Relaxed structures: SnSi4Ge5

In SnSi4Ge5, every Sn atom was replaced by Hf or Pb. Each began in the structure of SnSi4Ge5, and the atoms and the lattice relaxed within its symmetry.

HfSi4Ge5 (I-4m2), relaxed in r2SCAN:
{"group": "I-4m2", "cell": {"a": 3.963, "c": 28.9}, "sites": [["Ge", "2c", 0, 0.5, 0.25], ["Ge", "4f", 0, 0.5, 0.0599], ["Ge", "4f", 0, 0.5, 0.6548], ["Hf", "2b", 0, 0, 0.5], ["Si", "4e", 0, 0, 0.1068], ["Si", "4e", 0, 0, 0.2977]]}

PbSi4Ge5 (I-4m2), relaxed in PBE:
{"group": "I-4m2", "cell": {"a": 4.054, "c": 29.055}, "sites": [["Ge", "2c", 0, 0.5, 0.25], ["Ge", "4f", 0, 0.5, 0.0609], ["Ge", "4f", 0, 0.5, 0.6552], ["Pb", "2b", 0, 0, 0.5], ["Si", "4e", 0, 0, 0.1075], ["Si", "4e", 0, 0, 0.2974]]}
